Relaxed structures: Fe

The outermost plane of Fe on both faces of a (001) film of Fe was replaced by Ti, Mn or Co. The film has 5 atoms in its cell. They relaxed, at the in-plane lattice that an earlier step gave it.

A (001) film of Fe, about 7 Å thick, spin-polarized, relaxed in PBE (VASP) (doubtful):
5
Lattice="2.8402 0 0 0 2.8402 0 0 0 18.6603" pbc="T T F"
Fe 1.42 1.42 6.503
Fe 0 0 7.874
Fe 1.42 1.42 9.33
Fe 0 0 10.786
Fe 1.42 1.42 12.158

A (001) film of Fe, about 7 Å thick, with Ti for the outermost Fe, spin-polarized, relaxed in PBE (VASP):
5
Lattice="2.8402 0 0 0 2.8402 0 0 0 18.7269" pbc="T T F"
Ti 1.42 1.42 6.508
Fe 0 0 7.907
Fe 1.42 1.42 9.363
Fe 0 0 10.82
Ti 1.42 1.42 12.219

A (001) film of Fe, about 7 Å thick, with Mn for the outermost Fe, spin-polarized, relaxed in PBE (VASP):
5
Lattice="2.8402 0 0 0 2.8402 0 0 0 18.7269" pbc="T T F"
Mn 1.42 1.42 6.526
Fe 0 0 7.988
Fe 1.42 1.42 9.363
Fe 0 0 10.739
Mn 1.42 1.42 12.201

A (001) film of Fe, about 7 Å thick, with Co for the outermost Fe, spin-polarized, relaxed in PBE (VASP):
5
Lattice="2.8402 0 0 0 2.8402 0 0 0 18.7269" pbc="T T F"
Co 1.42 1.42 6.598
Fe 0 0 7.891
Fe 1.42 1.42 9.363
Fe 0 0 10.836
Co 1.42 1.42 12.129
